Relaxed structures: COS

Hydrostatic pressure was applied to COS. The atoms and the lattice relaxed at each pressure.

COS (R3m), at 1 GPa, relaxed in LDA (VASP):
{"group": "R3m", "cell": {"a": 5.568, "c": 5.555}, "sites": [["C", "3a", 0, 0, 0.7993], ["O", "3a", 0, 0, 0.0101], ["S", "3a", 0, 0, 0.5207]]}

COS (R3m), at 3 GPa, relaxed in LDA (VASP):
{"group": "R3m", "cell": {"a": 5.371, "c": 5.471}, "sites": [["C", "3a", 0, 0, 0.7995], ["O", "3a", 0, 0, 0.0136], ["S", "3a", 0, 0, 0.5171]]}
